Computed properties of InGaAsCl (R3m)

The starting structure is that of GaSe (R3m), with half of the Ga replaced by In and Se replaced by equal parts of As and Cl in one ordered arrangement.

The geometry is from rev-vdW-DF2 (VASP, 450 eV cutoff) under symmetry constraints. Single-point runs followed with the hybrid PBE0@PBE (GPAW) and r2SCAN (VASP).

Computing times, on virtual CPUs of a shared server
Method | k-points | One run
rev-vdW-DF2 (VASP) | 8×8×8 | not given
r2SCAN (VASP) | 8×8×8 | not given
PBE0@PBE (GPAW) | 5×5×5 | 6.8 min on 2 CPUs
One run is the wall time to compute the 4-atom cell from scratch, at fixed geometry with those k-points, plus any analysis of its bands, orbitals and charges, which differs between methods.

A machine-learned potential finds that this structure, once disturbed, distorts and gains at least 59 meV per atom. The PBE0@PBE k-mesh misses a band edge, which was reached by a step of 0.16 eV along the rev-vdW-DF2 bands.

The crystal is trigonal (R3m). Its primitive cell in fractional coordinates:
a, b, c = 4.028, 4.028, 8.583 Å; α, β, γ = 90°, 103.57°, 120°
Cl 0.5598 0.7799 0.3397
Ga 0.8652 0.9326 0.7978
As 0.1435 0.5718 0.7153
In 0.0995 0.0497 0.1492

Property | rev-vdW-DF2 | PBE0@PBE | r2SCAN
Band gap (eV) | 0.90 | 2.21 | 1.14
Formation energy (eV/atom) | −0.395 | n/a | n/a
Volume per atom (Å³) | 29.02 | n/a | n/a
Harmonic-mean electron mass (m_e) | 0.544 | n/a | 0.565
Harmonic-mean hole mass (m_e) | 0.28 | n/a | 0.29

In rev-vdW-DF2 the gap is indirect; the valence edge is mainly As p and Ga p.